LaPtGe3 (I4mm)

The starting structure is a calculated one from the Alexandria database (agm002152238).

Method
We optimised the atoms and lattice with plane-wave r2SCAN in our DFT code, keeping the symmetry. For comparison we relaxed it with PBEsol (our DFT code).

Computing times, on virtual CPUs of a shared AMD EPYC server
Method | k-points | One run
r2SCAN (our DFT code) | 9×9×9 | 51 s on 1 CPU
PBEsol (our DFT code) | 9×9×9 | 28 s on 1 CPU
MS2 (GPAW) | 9×9×9 | not given
r2SCAN-L (VASP) | 9×9×9 | not given
HSE06 (our DFT code) | 7×7×7 | 49 s on 4 CPUs
One run is the wall time to compute the 5-atom cell from scratch, at fixed geometry with those k-points, plus any analysis of its bands, orbitals and charges, which differs between methods.

The plasma energy is the unscreened one, from the bands' slopes on the Fermi surface, which was sampled on a fine grid of its own, and not on the k-mesh. It is not the plasmon's energy, which is shifted by transitions between bands. Among metals that have been measured, Drude fits to optical data mostly come within 10% of such values for simple and noble metals. They are up to about 40% lower for transition metals and their compounds, and lower still for strongly correlated ones. The mean over directions is a root mean square, and can be far from the value in any one direction: here the values in the basal plane and along c differ by a factor of up to 1.8. Spin-orbit coupling can matter with Pt: in tests on metals with 5d elements, it lowered the plasma energy by 5% typically and 17% at most. The resistivity is only the part that phonons cause in a perfect, ordered crystal, by the Boltzmann equation with harmonic phonons and no thermal expansion. In tests, half of 74 compounds measured 1.1 to 2 times r2SCAN's value, or 1.2 to 2.1 times PBEsol's, in part from their defects. A quarter measured more, carbides often several times as much, and a few about a third less than was computed. Spin-orbit coupling is left out, and can matter with Pt: in tests with Ta, W, Re, Ir and Pt, leaving it out put the resistivity 4 to 36% low. The mean over directions is the inverse of the mean conductivity, and is near a polycrystal's value.

Structure
The crystal is tetragonal (I4mm). Its primitive cell in JSON:
{"lattice_angstrom": [[-4.5332, 0.0, 0.0], [0.0, 4.5332, 0.0], [2.2666, -2.2666, -4.9414]], "species": ["Ge", "Ge", "Ge", "La", "Pt"], "fractional": [[0.4057, 0.4057, 0.8114], [0.7614, 0.2614, 0.5228], [0.2614, 0.7614, 0.5228], [0.0002, 0.0002, 0.0004], [0.655, 0.655, 0.31]]}

Stability
At 0 K, r2SCAN finds no imaginary vibration in a supercell of 135 atoms.

Properties
Method | Formation energy (eV/atom) | Volume per atom (Å³) | Resistivity from phonons at 300 K (mean over directions), in μΩ cm | Drude plasma energy (mean over directions), in eV
r2SCAN | −0.798 | 20.31 | 19.6 | 4.68
PBEsol | −0.808 | 19.86 | 18.4 | 4.57

It has no band gap in r2SCAN. It has none in HSE06 either.